Computed properties of Ba3Bi2 (R-3c)

Ba3Bi2 was derived from Sr3Bi2 (R-3; itself a constructed crystal) by relaxing it anew from a structure of space group R-3c, then replacing Sr by Ba.

How was it computed?
The geometry is from PBEsol (our DFT code, 420 eV cutoff) under symmetry constraints. Single-point runs followed with the hybrid HSE06 (VASP).

Computing times, on virtual CPUs of a shared AMD EPYC server
Method | k-points | One run
PBEsol (our DFT code) | 4×4×4 | 50 s on 1 CPU
r2SCAN (VASP) | 4×4×4 | not given
DD-r2SCANH (our DFT code) | 3×3×3 | 1.7 min on 4 CPUs
HSE06 (VASP) | 4×4×4 | not given
One run is the wall time to compute the 10-atom cell from scratch, at fixed geometry with those k-points, plus any analysis of its bands, orbitals and charges, which differs between methods. HSE06 (VASP) takes its exact exchange from every second k-point along each axis. One run of DD-r2SCANH (our DFT code) leaves out the run for its permittivity.

Spin-orbit coupling is left out of the properties listed below, though the crystal holds Bi.

What does the calculation predict?
Band gap (eV): PBEsol gives 0.55, HSE06 gives 1.11
Formation energy (eV/atom): PBEsol gives −0.866
Volume per atom (Å³): PBEsol gives 51.98
Bulk modulus (GPa): PBEsol gives 21

In PBEsol the gap is indirect; the valence edge is mainly Bi p; the conduction edge is mainly Ba s and Bi s. The hybrid DD-r2SCANH in our DFT code disagrees on the band gap, giving 1.45 eV. The machine-learned potential MACE-MPA-0 disagrees on the volume per atom, giving 56.14 Å³.

What is known of its stability?
At 0 K, PBEsol finds no imaginary vibration at the zone centre.

Where are the atoms?
The crystal is trigonal (R-3c). Its primitive cell in JSON:
{"lattice_angstrom": [[4.4299, 2.5576, 7.6467], [-4.4299, 2.5576, 7.6467], [0.0, -5.1152, 7.6467]], "species": ["Ba", "Ba", "Ba", "Ba", "Ba", "Ba", "Bi", "Bi", "Bi", "Bi"], "fractional": [[0.0411, 0.4589, 0.75], [0.9589, 0.5411, 0.25], [0.75, 0.0411, 0.4589], [0.25, 0.9589, 0.5411], [0.4589, 0.75, 0.0411], [0.5411, 0.25, 0.9589], [0.6442, 0.6442, 0.6442], [0.3558, 0.3558, 0.3558], [0.8558, 0.8558, 0.8558], [0.1442, 0.1442, 0.1442]]}